VTl2F4 (I4/mmm)

The starting structure is a calculated one from the Alexandria database (agm001082682).

Structure relaxed by r2SCAN in our DFT code. Also run on that structure: PBEsol+SOC (VASP). Relaxed separately: PBEsol (our DFT code).

Computing times, on virtual CPUs of a shared AMD EPYC server
Method | k-points | One run
r2SCAN (our DFT code) | 10×10×10 | 91 s on 1 CPU
PBEsol (our DFT code) | 10×10×10 | 54 s on 1 CPU
PBEsol+SOC (VASP) | 10×10×10 | not given
rMS-RPBEl (VASP) | 10×10×10 | not given
r2SCAN (our DFT code, second run) | 10×10×10 | 1.8 min on 2 CPUs
HISS (our DFT code) | 8×8×8 | 39 s on 12 CPUs
HSE06 (our DFT code) | 8×8×8 | 39 s on 12 CPUs
PBEsol+DMFT (w2dynamics) | 8×8×8 | not given
One run is the wall time to compute the 7-atom cell from scratch, at fixed geometry with those k-points, plus any analysis of its bands, orbitals and charges, which differs between methods. DMFT's k-points and times are for primitive cells, which can have fewer atoms, and one run covers its bands and all the iterations of its loop.

r2SCAN tends to overstate a metal's moments. r2SCAN often misses the gap of magnetic compounds like this one. Bulk VTl2F4 was computed with parallel spins. At its relaxed geometry under PBEsol, the lower of two antiparallel starts ends within 15 meV per magnetic atom, so the true order is left open.

The crystal is tetragonal (I4/mmm). Its primitive cell in JSON:
{"lattice_angstrom": [[0.0, -4.1331, 0.0], [-4.1331, 0.0, 0.0], [2.0666, 2.0666, -6.9971]], "species": ["F", "F", "F", "F", "V", "Tl", "Tl"], "fractional": [[0.0, 0.5, 0.0], [0.5, 0.0, 0.0], [0.8525, 0.8525, 0.7051], [0.1475, 0.1475, 0.2949], [0.0, 0.0, 0.0], [0.6511, 0.6511, 0.3023], [0.3489, 0.3489, 0.6977]]}

At 0 K, r2SCAN finds no imaginary vibration at the zone centre, though the hybrid HISS in our DFT code finds almost no stiffness against one strain.

Property | r2SCAN | PBEsol | PBEsol+SOC
Formation energy (eV/atom) | −2.409 | −2.015 | n/a
Spin moment per atom (μB) | 0.43 | 0.40 | 0.41
Volume per atom (Å³) | 17.08 | 16.73 | n/a
Bulk modulus (GPa) | n/a | 47 | n/a

It has no band gap in r2SCAN, and the states at the Fermi level are mainly V d. Dynamical mean-field theory (PBEsol+DMFT in w2dynamics; U = 5.8 eV and J = 0.64 eV on V d; a static U of 12 eV on F p) describes the paramagnet at 600 K. Such results depend on U and J, and a gap is typically 0.6 eV off. The paramagnet is an insulator, whose states are 95% V d just below the gap and 4% just above. It has a gap of about 2.8 eV and unscreened d moments of up to 3.0 μB.